Relaxed structures: Ti4Si3GeTe4

In Ti4Si3GeTe4, every Te atom was replaced by S or Se. Each began in the structure of Ti4Si3GeTe4, and the atoms and the lattice relaxed within its symmetry.

Ti4Si3GeTe4 (I-42m), relaxed in LDA (GPAW):
{"group": "I-42m", "cell": {"a": 5.065, "c": 16.747}, "sites": [["Ge", "2b", 0, 0, 0.5], ["Si", "2a", 0, 0, 0], ["Si", "4c", 0, 0.5, 0], ["Te", "8i", 0.2489, 0.2489, 0.3177], ["Ti", "8i", 0.2474, 0.2474, 0.1173]]}

Ti4Si3GeTe4 (I-42m), relaxed in OFR2 (VASP) (doubtful: it relaxed to a cell whose proportions differ from the given one's by over 8%):
{"group": "I-42m", "cell": {"a": 5.024, "c": 19.155}, "sites": [["Ge", "2b", 0, 0, 0.5], ["Si", "2a", 0, 0, 0], ["Si", "4c", 0, 0.5, 0], ["Te", "8i", 0.249, 0.249, 0.3293], ["Ti", "8i", 0.2472, 0.2472, 0.1043]]}

Ti4Si3GeS4 (I-42m), relaxed in LDA (GPAW):
{"group": "I-42m", "cell": {"a": 4.791, "c": 14.985}, "sites": [["Ge", "2b", 0, 0, 0.5], ["S", "8i", 0.2491, 0.2491, 0.3093], ["Si", "2a", 0, 0, 0], ["Si", "4c", 0, 0.5, 0], ["Ti", "8i", 0.2475, 0.2475, 0.1366]]}

Ti4Si3GeS4 (I-42m), relaxed in OFR2 (VASP):
{"group": "I-42m", "cell": {"a": 4.847, "c": 15.186}, "sites": [["Ge", "2b", 0, 0, 0.5], ["S", "8i", 0.2491, 0.2491, 0.3098], ["Si", "2a", 0, 0, 0], ["Si", "4c", 0, 0.5, 0], ["Ti", "8i", 0.2474, 0.2474, 0.1359]]}

Ti4Si3GeSe4 (I-42m), relaxed in LDA (GPAW):
{"group": "I-42m", "cell": {"a": 4.904, "c": 15.539}, "sites": [["Ge", "2b", 0, 0, 0.5], ["Se", "8i", 0.249, 0.249, 0.3108], ["Si", "2a", 0, 0, 0], ["Si", "4c", 0, 0.5, 0], ["Ti", "8i", 0.2475, 0.2475, 0.1294]]}

Ti4Si3GeSe4 (I-42m), relaxed in r2SCAN (VASP):
{"group": "I-42m", "cell": {"a": 4.929, "c": 16.553}, "sites": [["Ge", "2b", 0, 0, 0.5], ["Se", "8i", 0.2492, 0.2492, 0.317], ["Si", "2a", 0, 0, 0], ["Si", "4c", 0, 0.5, 0], ["Ti", "8i", 0.2472, 0.2472, 0.1231]]}

Ti4Si3GeSe4 (I-42m), relaxed in OFR2 (VASP):
{"group": "I-42m", "cell": {"a": 4.955, "c": 15.812}, "sites": [["Ge", "2b", 0, 0, 0.5], ["Se", "8i", 0.2489, 0.2489, 0.312], ["Si", "2a", 0, 0, 0], ["Si", "4c", 0, 0.5, 0], ["Ti", "8i", 0.2473, 0.2473, 0.1282]]}

Ti4Si3GeSe4 (I-42m), held on the lattice of Ti4Si3GeTe4, relaxed in PBEsol (our DFT code) (doubtful):
{"group": "I-42m", "cell": {"a": 5.084, "c": 17.247}, "sites": [["Ge", "2b", 0, 0, 0.5], ["Se", "8i", 0.2495, 0.2495, 0.3244], ["Si", "2a", 0, 0, 0], ["Si", "4c", 0, 0.5, 0], ["Ti", "8i", 0.2464, 0.2464, 0.1181]]}

Ti4Si3GeSe4 (I-42m), held on the lattice of Ti4Si3GeTe4, relaxed in LDA (GPAW):
{"group": "I-42m", "cell": {"a": 5.065, "c": 16.743}, "sites": [["Ge", "2b", 0, 0, 0.5], ["Se", "8i", 0.2495, 0.2495, 0.32], ["Si", "2a", 0, 0, 0], ["Si", "4c", 0, 0.5, 0], ["Ti", "8i", 0.2469, 0.2469, 0.1218]]}

Ti4Si3GeSe4 (I-42m), held on the lattice of Ti4Si3GeTe4, relaxed in OFR2 (VASP) (doubtful: it relaxed to a cell whose proportions differ from the given one's by over 8%):
{"group": "I-42m", "cell": {"a": 5.024, "c": 19.158}, "sites": [["Ge", "2b", 0, 0, 0.5], ["Se", "8i", 0.2497, 0.2497, 0.3404], ["Si", "2a", 0, 0, 0], ["Si", "4c", 0, 0.5, 0], ["Ti", "8i", 0.2467, 0.2467, 0.1053]]}
